Relaxed structures: Sn5Ge8Si

In Sn5Ge8Si, one Ge atom in 16 (site 6 of 8) was replaced by Al, P or In. All runs used one cell of 28 atoms, in which the atoms and the lattice relaxed.

Sn5Ge8Si (Imm2), relaxed in r2SCAN (our DFT code):
{"group": "Imm2", "cell": {"a": 4.216, "b": 4.229, "c": 42.082}, "sites": [["Ge", "2a", 0, 0, 0.1125], ["Ge", "2a", 0, 0, 0.6745], ["Ge", "2a", 0, 0, 0.8141], ["Ge", "2b", 0, 0.5, 0.0054], ["Ge", "2b", 0, 0.5, 0.2816], ["Ge", "2b", 0, 0.5, 0.4309], ["Ge", "2b", 0, 0.5, 0.5799], ["Ge", "2b", 0, 0.5, 0.707], ["Si", "2b", 0, 0.5, 0.1435], ["Sn", "2a", 0, 0, 0.2443], ["Sn", "2a", 0, 0, 0.394], ["Sn", "2a", 0, 0, 0.5427], ["Sn", "2a", 0, 0, 0.9683], ["Sn", "2b", 0, 0.5, 0.8512]]}

Sn5Ge8Si (Imm2), relaxed in PBEsol (our DFT code):
{"group": "Imm2", "cell": {"a": 4.204, "b": 4.225, "c": 41.998}, "sites": [["Ge", "2a", 0, 0, 0.1128], ["Ge", "2a", 0, 0, 0.6743], ["Ge", "2a", 0, 0, 0.8139], ["Ge", "2b", 0, 0.5, 0.0056], ["Ge", "2b", 0, 0.5, 0.2813], ["Ge", "2b", 0, 0.5, 0.4309], ["Ge", "2b", 0, 0.5, 0.5802], ["Ge", "2b", 0, 0.5, 0.7067], ["Si", "2b", 0, 0.5, 0.1435], ["Sn", "2a", 0, 0, 0.2441], ["Sn", "2a", 0, 0, 0.3941], ["Sn", "2a", 0, 0, 0.543], ["Sn", "2a", 0, 0, 0.9686], ["Sn", "2b", 0, 0.5, 0.851]]}

Sn5Ge8Si (Imm2), relaxed in LDA (CP2K):
{"group": "Imm2", "cell": {"a": 4.149, "b": 4.16, "c": 41.252}, "sites": [["Ge", "2a", 0, 0, 0.0052], ["Ge", "2a", 0, 0, 0.2818], ["Ge", "2a", 0, 0, 0.4307], ["Ge", "2a", 0, 0, 0.5796], ["Ge", "2a", 0, 0, 0.7073], ["Ge", "2b", 0, 0.5, 0.1123], ["Ge", "2b", 0, 0.5, 0.6747], ["Ge", "2b", 0, 0.5, 0.8145], ["Si", "2a", 0, 0, 0.1435], ["Sn", "2a", 0, 0, 0.8516], ["Sn", "2b", 0, 0.5, 0.2446], ["Sn", "2b", 0, 0.5, 0.3938], ["Sn", "2b", 0, 0.5, 0.5424], ["Sn", "2b", 0, 0.5, 0.9681]]}

Al substituting for Ge (site 6 of 8) in Sn5Ge8Si (Imm2), 1 in 16, relaxed in r2SCAN (our DFT code):
28
Lattice="-4.2025 4.2126 0 -4.2026 -4.2126 0 2.1013 2.1063 21.2122" pbc="T T T"
Sn -4.191 -2.107 1.319
Sn -4.214 2.107 1.319
Ge -2.101 -2.106 2.932
Ge -2.101 2.106 2.891
Sn -6.304 -0.021 4.467
Sn -2.102 0.021 4.467
Sn -4.203 0 6.328
Sn 0 0 6.327
Ge -4.176 -2.106 7.908
Ge -4.229 2.106 7.908
Al -2.101 2.106 9.21
Ge -2.101 -2.106 9.276
Sn -2.101 0.03 10.875
Sn -2.101 4.183 10.875
Ge -4.203 0 12.449
Ge 0 0 12.45
Ge -4.195 2.106 13.828
Ge -0.008 2.107 13.828
Si -2.101 -2.106 15.131
Si -2.101 2.106 15.143
Ge -2.1 -0.002 16.447
Ge -2.103 4.215 16.447
Ge -4.203 0 17.817
Ge 0 0 17.823
Sn -4.201 2.103 19.392
Sn -0.001 2.11 19.392
Ge -2.101 -2.106 20.965
Ge -2.101 2.106 20.968

Al substituting for Ge (site 6 of 8) in Sn5Ge8Si (Imm2), 1 in 16, relaxed in PBEsol (our DFT code):
28
Lattice="-4.1951 4.2047 0 -4.1952 -4.2048 0 2.0976 2.1024 21.1638" pbc="T T T"
Sn -4.181 -2.103 1.316
Sn -4.209 2.103 1.316
Ge -2.098 -2.102 2.931
Ge -2.098 2.102 2.881
Sn -6.292 -0.024 4.461
Sn -2.098 0.024 4.461
Sn -4.195 0 6.317
Sn 0 0 6.316
Ge -4.164 -2.102 7.895
Ge -4.226 2.102 7.895
Al -2.098 2.102 9.188
Ge -2.098 -2.102 9.265
Sn -2.097 0.033 10.853
Sn -2.098 4.172 10.853
Ge -4.195 0 12.425
Ge 0 0 12.426
Ge -4.187 2.101 13.798
Ge -0.008 2.103 13.798
Si -2.098 -2.102 15.094
Si -2.098 2.102 15.106
Ge -2.096 -0.002 16.403
Ge -2.1 4.207 16.403
Ge -4.195 0 17.766
Ge 0 0 17.776
Sn -4.194 2.097 19.342
Sn -0.001 2.107 19.342
Ge -2.098 -2.102 20.914
Ge -2.098 2.102 20.917

Al substituting for Ge (site 6 of 8) in Sn5Ge8Si (Imm2), 1 in 16, relaxed in LDA (CP2K):
28
Lattice="-4.1397 4.1431 0 -4.1397 -4.1431 0 2.0698 2.0716 20.8036" pbc="T T T"
Sn -4.129 -2.072 1.307
Sn -4.15 2.072 1.307
Ge -2.07 2.072 2.843
Ge -2.07 -2.072 2.884
Sn -6.209 -0.021 4.391
Sn -2.07 0.021 4.391
Sn -4.14 0 6.184
Sn 0 0 6.183
Ge -4.117 -2.072 7.735
Ge -4.163 2.072 7.735
Al -2.07 2.072 9.028
Ge -2.07 -2.072 9.08
Sn -2.07 0.024 10.654
Sn -2.07 4.119 10.654
Ge -4.14 0 12.194
Ge 0 0 12.195
Ge -4.13 2.071 13.553
Ge -0.009 2.072 13.553
Si -2.07 -2.072 14.839
Si -2.07 2.072 14.853
Ge -2.068 -0.003 16.142
Ge -2.071 4.146 16.142
Ge -4.14 0 17.49
Ge 0 0 17.497
Sn -4.138 2.068 19.034
Sn -0.002 2.075 19.034
Ge -2.07 -2.072 20.574
Ge -2.07 2.072 20.577

P substituting for Ge (site 6 of 8) in Sn5Ge8Si (Imm2), 1 in 16, relaxed in r2SCAN (our DFT code):
28
Lattice="-4.2661 4.2099 0 -4.2661 -4.21 0 2.1331 2.105 20.8446" pbc="T T T"
Sn -4.28 -2.104 1.341
Sn -4.252 2.103 1.341
Ge -2.133 -2.105 2.87
Ge -2.133 2.105 2.919
Sn -6.4 0.027 4.463
Sn -2.132 -0.027 4.463
Sn -4.266 0 6.237
Sn 0 0 6.238
Ge -4.301 -2.105 7.815
Ge -4.232 2.105 7.815
Ge -2.133 -2.105 9.047
P -2.133 2.105 9.094
Sn -2.133 0.006 10.638
Sn -2.133 4.204 10.638
Ge -4.266 0 12.184
Ge 0 0 12.183
Ge -4.285 2.105 13.554
Ge 0.018 2.105 13.554
Si -2.133 -2.105 14.847
Si -2.133 2.105 14.822
Ge -2.135 0.004 16.138
Ge -2.132 4.206 16.138
Ge -4.266 0 17.492
Ge 0 0 17.486
Sn -4.269 2.109 19.064
Sn 0.003 2.101 19.064
Ge -2.133 -2.105 20.615
Ge -2.133 2.105 20.609

P substituting for Ge (site 6 of 8) in Sn5Ge8Si (Imm2), 1 in 16, relaxed in PBEsol (our DFT code):
28
Lattice="-4.2539 4.2067 0 -4.254 -4.2069 0 2.127 2.1035 20.7853" pbc="T T T"
Sn -4.276 -2.101 1.333
Sn -4.232 2.101 1.333
Ge -2.127 -2.103 2.85
Ge -2.127 2.103 2.923
Sn -6.382 0.037 4.451
Sn -2.126 -0.037 4.451
Sn -4.254 0 6.222
Sn 0 0 6.224
Ge -4.301 -2.103 7.794
Ge -4.207 2.103 7.794
Ge -2.127 -2.103 9.023
P -2.127 2.103 9.081
Sn -2.127 0.005 10.614
Sn -2.127 4.201 10.614
Ge -4.254 0 12.161
Ge 0 0 12.159
Ge -4.274 2.104 13.521
Ge 0.02 2.103 13.521
Si -2.127 -2.103 14.807
Si -2.127 2.103 14.778
Ge -2.13 0.006 16.084
Ge -2.124 4.201 16.084
Ge -4.254 0 17.435
Ge 0 0 17.423
Sn -4.258 2.11 19.001
Sn 0.004 2.097 19.001
Ge -2.127 2.103 20.544
Ge -2.127 -2.103 20.552

P substituting for Ge (site 6 of 8) in Sn5Ge8Si (Imm2), 1 in 16, relaxed in LDA (CP2K):
28
Lattice="-4.1978 4.1434 0 -4.1979 -4.1435 0 2.0989 2.0717 20.4271" pbc="T T T"
Sn -4.21 -2.07 1.323
Sn -4.186 2.07 1.323
Ge -2.099 -2.072 2.822
Ge -2.099 2.072 2.867
Sn -6.298 0.025 4.382
Sn -2.098 -0.025 4.382
Sn -4.198 0 6.097
Sn 0 0 6.098
Ge -4.225 -2.071 7.64
Ge -4.171 2.071 7.64
Ge -2.099 -2.072 8.861
P -2.099 2.072 8.897
Sn -2.099 0.006 10.418
Sn -2.099 4.137 10.418
Ge -4.198 0 11.93
Ge 0 0 11.929
Ge -4.217 2.072 13.276
Ge 0.019 2.071 13.276
Si -2.099 2.072 14.524
Si -2.099 -2.072 14.552
Ge -2.1 0.005 15.822
Ge -2.098 4.138 15.822
Ge 0 0 17.148
Ge -4.198 0 17.155
Sn -4.201 2.075 18.692
Sn 0.003 2.068 18.692
Ge -2.099 -2.072 20.213
Ge -2.099 2.072 20.206

In substituting for Ge (site 6 of 8) in Sn5Ge8Si (Imm2), 1 in 16, relaxed in r2SCAN (our DFT code):
28
Lattice="-4.2306 4.2207 0 -4.2306 -4.2207 0 2.1153 2.1104 21.3048" pbc="T T T"
Sn -4.208 -2.112 1.31
Sn -4.253 2.112 1.31
Ge -2.115 2.11 2.848
Ge -2.115 -2.11 2.931
Sn -6.345 -0.042 4.444
Sn -2.116 0.042 4.444
Sn -4.231 0 6.283
Sn 0 0 6.282
Ge -4.133 -2.111 7.851
Ge -4.329 2.111 7.851
In -2.115 2.11 9.242
Ge -2.115 -2.11 9.287
Sn -2.115 -0.046 10.996
Sn -2.116 4.267 10.996
Ge -4.231 0 12.559
Ge 0 0 12.561
Ge -4.208 2.109 13.94
Ge -0.023 2.111 13.94
Si -2.115 -2.11 15.226
Si -2.115 2.11 15.26
Ge -2.113 -0.006 16.551
Ge -2.118 4.227 16.551
Ge -4.231 0 17.91
Ge 0 0 17.923
Sn -4.227 2.103 19.487
Sn -0.004 2.118 19.487
Ge -2.115 -2.11 21.047
Ge -2.115 2.11 21.054

In substituting for Ge (site 6 of 8) in Sn5Ge8Si (Imm2), 1 in 16, relaxed in PBEsol (our DFT code):
28
Lattice="-4.2216 4.2126 0 -4.2217 -4.2127 0 2.1109 2.1063 21.2503" pbc="T T T"
Sn -4.194 -2.109 1.305
Sn -4.249 2.109 1.305
Ge -2.111 2.106 2.834
Ge -2.111 -2.106 2.932
Sn -6.331 -0.047 4.436
Sn -2.112 0.047 4.436
Sn -4.222 0 6.273
Sn 0 0 6.271
Ge -4.122 -2.107 7.84
Ge -4.321 2.107 7.84
In -2.111 2.106 9.22
Ge -2.111 -2.106 9.277
Sn -2.11 -0.042 10.97
Sn -2.111 4.254 10.97
Ge -4.222 0 12.531
Ge 0 0 12.533
Ge -4.199 2.105 13.907
Ge -0.023 2.108 13.907
Si -2.111 -2.106 15.182
Si -2.111 2.106 15.22
Ge -2.107 -0.007 16.501
Ge -2.114 4.22 16.501
Ge -4.222 0 17.852
Ge 0 0 17.869
Sn -4.217 2.097 19.429
Sn -0.005 2.116 19.429
Ge -2.111 -2.106 20.988
Ge -2.111 2.106 20.997

In substituting for Ge (site 6 of 8) in Sn5Ge8Si (Imm2), 1 in 16, relaxed in LDA (CP2K):
28
Lattice="-4.1651 4.151 0 -4.165 -4.1509 0 2.0825 2.0754 20.8969" pbc="T T T"
Sn -4.143 -2.077 1.297
Sn -4.188 2.077 1.297
Ge -2.083 2.075 2.799
Ge -2.083 -2.075 2.884
Sn -6.247 -0.043 4.368
Sn -2.084 0.043 4.368
Sn -4.165 0 6.143
Sn 0 0 6.142
Ge -4.071 -2.076 7.682
Ge -4.26 2.076 7.682
Ge -2.083 -2.075 9.096
In -2.083 2.075 9.056
Sn -2.082 -0.048 10.773
Sn -2.083 4.199 10.773
Ge -4.165 0 12.304
Ge 0 0 12.306
Ge -4.141 2.074 13.666
Ge -0.025 2.077 13.666
Si -2.083 -2.075 14.933
Si -2.083 2.075 14.971
Ge -2.08 -0.007 16.246
Ge -2.086 4.158 16.246
Ge -4.165 0 17.583
Ge 0 0 17.597
Sn -4.161 2.068 19.128
Sn -0.004 2.083 19.128
Ge -2.083 -2.075 20.656
Ge -2.083 2.075 20.664
